Relaxed structures: Ga2S2Te

Biaxial strain was applied to Ga2S2Te in the (001) plane. Positive strain is tensile. Indices refer to the conventional cell of the ordered crystal (I41md). The atoms and the rest of the lattice relaxed, so that the only stress is the imposed one.

Ga2S2Te (I41md), +1.2% biaxial strain in the (001) plane, relaxed in PBEsol (VASP):
{"group": "I4_1md", "cell": {"a": 7.141, "c": 10.025}, "sites": [["Ga", "8b", 0, 0.2219, 0.16], ["S", "8b", 0, 0.2598, 0.387], ["Te", "4a", 0, 0, 0.7475]]}

Ga2S2Te (I41md), +1.2% biaxial strain in the (001) plane, relaxed in r2SCAN+D3(BJ) (GPAW):
{"group": "I4_1md", "cell": {"a": 7.159, "c": 10.085}, "sites": [["Ga", "8b", 0, 0.222, 0.1597], ["S", "8b", 0, 0.26, 0.3861], ["Te", "4a", 0, 0, 0.75]]}

Ga2S2Te (I41md), +2.4% biaxial strain in the (001) plane, relaxed in PBEsol (VASP):
{"group": "I4_1md", "cell": {"a": 7.226, "c": 9.962}, "sites": [["Ga", "8b", 0, 0.2212, 0.1593], ["S", "8b", 0, 0.2631, 0.3876], ["Te", "4a", 0, 0, 0.7478]]}

Ga2S2Te (I41md), +2.4% biaxial strain in the (001) plane, relaxed in r2SCAN+D3(BJ) (GPAW):
{"group": "I4_1md", "cell": {"a": 7.244, "c": 10.02}, "sites": [["Ga", "8b", 0, 0.2213, 0.159], ["S", "8b", 0, 0.2633, 0.3867], ["Te", "4a", 0, 0, 0.7502]]}

Ga2S2Te (I41md), +3.6% biaxial strain in the (001) plane, relaxed in PBEsol (VASP):
{"group": "I4_1md", "cell": {"a": 7.311, "c": 9.897}, "sites": [["Ga", "8b", 0, 0.2206, 0.1586], ["S", "8b", 0, 0.2664, 0.3881], ["Te", "4a", 0, 0, 0.7481]]}

Ga2S2Te (I41md), +3.6% biaxial strain in the (001) plane, relaxed in r2SCAN+D3(BJ) (GPAW):
{"group": "I4_1md", "cell": {"a": 7.329, "c": 9.954}, "sites": [["Ga", "8b", 0, 0.2208, 0.1584], ["S", "8b", 0, 0.2665, 0.3873], ["Te", "4a", 0, 0, 0.7504]]}

Ga2S2Te (I41md), +3.6% biaxial strain in the (001) plane, other dimensions held, relaxed in PBEsol (VASP):
{"group": "I4_1md", "cell": {"a": 7.311, "c": 10.089}, "sites": [["Ga", "8b", 0, 0.2208, 0.1593], ["S", "8b", 0, 0.2663, 0.3855], ["Te", "4a", 0, 0, 0.7519]]}

Ga2S2Te (I41md), +3.6% biaxial strain in the (001) plane, other dimensions held, relaxed in r2SCAN+D3(BJ) (GPAW):
{"group": "I4_1md", "cell": {"a": 7.329, "c": 10.15}, "sites": [["Ga", "8b", 0, 0.221, 0.1591], ["S", "8b", 0, 0.2664, 0.3847], ["Te", "4a", 0, 0, 0.7541]]}
